RuNi5Cu4 (P4/mmm)

This crystal was built from CoNi5Cu4 (P4/mmm) by replacing Co by Ru.

The geometry is from PBEsol (VASP, 500 eV cutoff) under symmetry constraints. Single-point runs followed with r2SCAN (Quantum ESPRESSO). Values from the machine-learned potential PET-OMat-S follow a separate relaxation.

Computing times, on virtual CPUs of a shared Intel Xeon server
Method | k-points | One run
PBEsol (VASP) | 13×13×2 | not given
r2SCAN (Quantum ESPRESSO) | 13×13×2 | 33 min on 16 CPUs
PET-OMat-S | n/a | under 1 s on 1 CPU
PBEsol+DMFT (w2dynamics) | 16×16×2 | not given
One run is the wall time to compute the 10-atom cell from scratch, at fixed geometry with those k-points, plus any analysis of its bands, orbitals and charges, which differs between methods. DMFT's k-points and times are for primitive cells, which can have fewer atoms, and one run covers its bands and all the iterations of its loop.

The properties listed below are for a state with no moment on Ni. The density of states is a broadened average over interpolated bands, and can be 20% or more from the value at the Fermi level itself.

Tetragonal, P4/mmm (No. 123), with a = 2.530 Å, c = 17.275 Å
Ru 1a (0, 0, 0)
Ni 1d (1/2, 1/2, 1/2), 2h (1/2, 1/2, 0.1032), 2h (1/2, 1/2, 0.3023)
Cu 2g (0, 0, 0.2042), 2g (0, 0, 0.4012)

Formation energy (eV/atom): PBEsol gives 0.060, PET-OMat-S gives 0.054
Volume per atom (Å³): PBEsol gives 11.06, PET-OMat-S gives 11.46
Bulk modulus (GPa): PET-OMat-S gives 187
Density of states at E_F (states/eV per atom): PBEsol gives 1.36, r2SCAN gives 1.17

It has no band gap in PBEsol, and the states at the Fermi level are mainly Ni d. Dynamical mean-field theory (PBEsol+DMFT in w2dynamics; U = 8.5 eV and J = 0.93 eV on Ni d; U = 4.7 eV and J = 0.62 eV on Ru d) describes the paramagnet at 600 K. Such results depend on U and J. The paramagnet is a Fermi liquid. It has a mass enhancement of 1.7 and no large unscreened d moment.

At 0 K, PET-OMat-S finds no imaginary vibration at the zone centre. In PBEsol it is unstable against its elements.